Relaxed structures: Fe2CoNi

In Fe2CoNi, every Fe atom was replaced by Al, Ru or W. Each began in the structure of Fe2CoNi, and the atoms and the lattice relaxed within its symmetry.

Ru2CoNi (P4/mmm), held on the lattice of Fe2CoNi, spin-polarized, relaxed in PBE (GPAW) (doubtful):
{"group": "P4/mmm", "cell": {"a": 2.914, "c": 5.462}, "sites": [["Co", "1d", 0.5, 0.5, 0.5], ["Ni", "1c", 0.5, 0.5, 0], ["Ru", "2g", 0, 0, 0.2465]]}
